Relaxed structures: MnCoSb4

In MnCoSb4, one Co atom in 4 was replaced by Fe or Cu. All runs used one cell of 24 atoms, in which the atoms and the lattice relaxed.

MnCoSb4 (P2/m), spin-polarized, relaxed in PBE (VASP):
{"group": "P2/m", "cell": {"a": 5.735, "b": 3.395, "c": 6.564, "beta": 90.06}, "sites": [["Co", "1h", 0.5, 0.5, 0.5], ["Mn", "1a", 0, 0, 0], ["Sb", "2m", 0.2042, 0, 0.6358], ["Sb", "2n", 0.3073, 0.5, 0.1483]]}

Fe substituting for Co in MnCoSb4 (P2/m), 1 in 4, spin-polarized, relaxed in PBE (VASP):
{"group": "C2/m", "cell": {"a": 11.533, "b": 13.459, "c": 8.739, "beta": 131.15}, "sites": [["Co", "2d", 0, 0.5, 0.5], ["Co", "4h", 0, 0.2456, 0.5], ["Fe", "2c", 0, 0, 0.5], ["Mn", "4g", 0, 0.1247, 0], ["Mn", "4g", 0, 0.3749, 0], ["Sb", "4i", 0.0793, 0, 0.8503], ["Sb", "4i", 0.0805, 0.5, 0.8518], ["Sb", "8j", 0.0802, 0.2491, 0.8524], ["Sb", "8j", 0.2146, 0.3736, 0.636], ["Sb", "8j", 0.2192, 0.1236, 0.6366]]}

Cu substituting for Co in MnCoSb4 (P2/m), 1 in 4, spin-polarized, relaxed in PBE (VASP):
{"group": "C2/m", "cell": {"a": 11.471, "b": 13.734, "c": 8.722, "beta": 131.07}, "sites": [["Co", "2d", 0, 0.5, 0.5], ["Co", "4h", 0, 0.2494, 0.5], ["Cu", "2c", 0, 0, 0.5], ["Mn", "4g", 0, 0.1276, 0], ["Mn", "4g", 0, 0.3737, 0], ["Sb", "4i", 0.075, 0.5, 0.85], ["Sb", "4i", 0.0857, 0, 0.8682], ["Sb", "8j", 0.0791, 0.251, 0.8506], ["Sb", "8j", 0.2148, 0.3758, 0.6366], ["Sb", "8j", 0.2226, 0.1311, 0.6402]]}
